Crystal record: Pb2HgSeTe2 (P3m1)

This crystal was built from Pb2ZnSeTe2 (P3m1; itself made from PbTe by substitution) by replacing Zn by Hg.

PBEsol: plane-wave DFT (VASP), gave the structure
PET-MAD-S 1.6: machine-learned potential, relaxed for itself

Computing times, on virtual CPUs of a shared server
Method | k-points | One run
PBEsol (VASP) | 10×10×4 | 2.8 min on 1 CPU
PET-MAD-S 1.6 | n/a | under 1 s on 1 CPU
One run is the wall time to compute the 6-atom cell from scratch, at fixed geometry with those k-points, plus any analysis of its bands, orbitals and charges, which differs between methods.

A machine-learned potential finds that this structure, once disturbed, distorts and gains at least 62 meV per atom.

The crystal is trigonal (P3m1). Its primitive cell in fractional coordinates:
a, b, c = 4.402, 4.402, 10.614 Å; α, β, γ = 90°, 90°, 120°
Hg 0 0 0.5063
Se 0.6667 0.3333 0.6564
Te 0 0 0.9965
Te 0.3333 0.6667 0.3605
Pb 0.3333 0.6667 0.8076
Pb 0.6667 0.3333 0.1727

Hg has 3 Se at 3.00 and 3 Te at 2.98 Å.

At 0 K, PET-MAD-S 1.6 finds it unstable against strain.

Property | Method and value
Formation energy (eV/atom) | PBEsol gives −0.267, PET-MAD-S 1.6 gives −0.387
Volume per atom (Å³) | PBEsol gives 29.69, PET-MAD-S 1.6 gives 31.07

It has no band gap in PBEsol. Local-orbital optB88-vdW in the program CP2K disagrees on the band gap, giving 0.35 eV.